Crystal record: Y2CSe (P63/mmc)

The starting structure is a calculated one from the Open Quantum Materials Database.

How was it computed?
We optimised the atoms and lattice with plane-wave r2SCAN in our DFT code, keeping the symmetry. For comparison we relaxed it with the hybrid HSE06 (our DFT code), PBEsol (our DFT code) and r2SCAN+D3(BJ)-ATM+SOC (our DFT code).

Computing times, on virtual CPUs of a shared AMD EPYC server
Method | k-points | One run
r2SCAN (our DFT code) | 12×12×3 | 36 s on 1 CPU
r2SCAN (VASP) | 12×12×3 | not given
PBEsol (our DFT code) | 12×12×3 | 22 s on 1 CPU
r2SCAN+D3(BJ)-ATM+SOC (our DFT code) | 12×12×3 | 60 s on 1 CPU
mBEEF (VASP) | 12×12×3 | not given
HSE06 (our DFT code) | 11×11×3 | 29 s on 8 CPUs
HSE12s (our DFT code) | 11×11×3 | 30 s on 8 CPUs
One run is the wall time to compute the 8-atom cell from scratch, at fixed geometry with those k-points, plus any analysis of its bands, orbitals and charges, which differs between methods.

The formation energy's elemental references include diamond-cubic C. The density of states is a broadened average over interpolated bands, and can be 20% or more from the value at the Fermi level itself.

Where are the atoms?
The crystal is hexagonal (P63/mmc). Its primitive cell in POSCAR format:
Y2CSe
1.0
3.7652 0 0
-1.8826 3.2607 0
0 0 13.2516
C Se Y
2 2 4
Direct
0 0 0
0 0 0.5
0.3333 0.6667 0.25
0.6667 0.3333 0.75
0.3333 0.6667 0.6003
0.6667 0.3333 0.3997
0.6667 0.3333 0.1003
0.3333 0.6667 0.8997

What does the calculation predict?
Property | Method and value
Band gap (eV) | r2SCAN gives 0.22, HSE06 gives 0.50, PBEsol gives 0.00, r2SCAN+D3(BJ)-ATM+SOC gives 0.12
Formation energy (eV/atom) | r2SCAN gives −1.445, HSE06 gives −1.374, PBEsol gives −1.221, r2SCAN+D3(BJ)-ATM+SOC gives −1.469
Volume per atom (Å³) | r2SCAN gives 20.34, HSE06 gives 20.18, PBEsol gives 19.66, r2SCAN+D3(BJ)-ATM+SOC gives 20.14
Bulk modulus (GPa) | PBEsol gives 105
Density of states at E_F (states/eV per atom) | PBEsol gives 0.07
Shear modulus (GPa) | PBEsol gives 72
Debye temperature from elasticity (K) | PBEsol gives 435

What is known of its stability?
At 0 K, PBEsol finds no imaginary vibration in a supercell of 256 atoms.